Relaxed structures: CrPt5As

One point defect at a time was put into CrPt5As: Cr vacancy; Pt vacancy (12-fold site). The perfect cell has 28 atoms. Its lattice was held, and the atoms relaxed.

CrPt5As (P4/mmm), spin-polarized, relaxed in r2SCAN:
{"group": "P4/mmm", "cell": {"a": 3.929, "c": 7.144}, "sites": [["As", "1d", 0.5, 0.5, 0.5], ["Cr", "1a", 0, 0, 0], ["Pt", "1c", 0.5, 0.5, 0], ["Pt", "4i", 0, 0.5, 0.2763]]}

A neutral Cr vacancy in CrPt5As (P4/mmm), 28-atom cell, spin-polarized, relaxed in PBEsol:
{"group": "I4/mmm", "cell": {"a": 7.805, "c": 14.194}, "sites": [["As", "8f", 0.25, 0.25, 0.25], ["Cr", "2b", 0, 0, 0.5], ["Cr", "4c", 0, 0.5, 0], ["Pt", "8h", 0.2491, 0.2491, 0], ["Pt", "16n", 0, 0.2495, 0.1353], ["Pt", "16n", 0, 0.2502, 0.3647]]}

A neutral Cr vacancy in CrPt5As (P4/mmm), 28-atom cell, spin-polarized, relaxed in r2SCAN:
{"group": "I4/mmm", "cell": {"a": 7.858, "c": 14.288}, "sites": [["As", "8f", 0.25, 0.25, 0.25], ["Cr", "2b", 0, 0, 0.5], ["Cr", "4c", 0, 0.5, 0], ["Pt", "8h", 0.2488, 0.2488, 0.5], ["Pt", "16n", 0, 0.2483, 0.1356], ["Pt", "16n", 0, 0.2514, 0.3618]]}

A neutral Pt vacancy (12-fold site) in CrPt5As (P4/mmm), 28-atom cell, spin-polarized, relaxed in PBEsol:
{"group": "I4/mmm", "cell": {"a": 7.805, "c": 14.194}, "sites": [["As", "4d", 0, 0.5, 0.25], ["As", "4e", 0, 0, 0.2528], ["Cr", "8h", 0.2477, 0.2477, 0.5], ["Pt", "2a", 0, 0, 0], ["Pt", "4c", 0, 0.5, 0], ["Pt", "16n", 0, 0.2456, 0.3697], ["Pt", "16n", 0, 0.2514, 0.1368]]}

A neutral Pt vacancy (12-fold site) in CrPt5As (P4/mmm), 28-atom cell, spin-polarized, relaxed in r2SCAN:
{"group": "I4/mmm", "cell": {"a": 7.858, "c": 14.288}, "sites": [["As", "4d", 0, 0.5, 0.25], ["As", "4e", 0, 0, 0.2524], ["Cr", "8h", 0.2447, 0.2447, 0.5], ["Pt", "2a", 0, 0, 0], ["Pt", "4c", 0, 0.5, 0], ["Pt", "16n", 0, 0.2474, 0.365], ["Pt", "16n", 0, 0.2512, 0.1374]]}
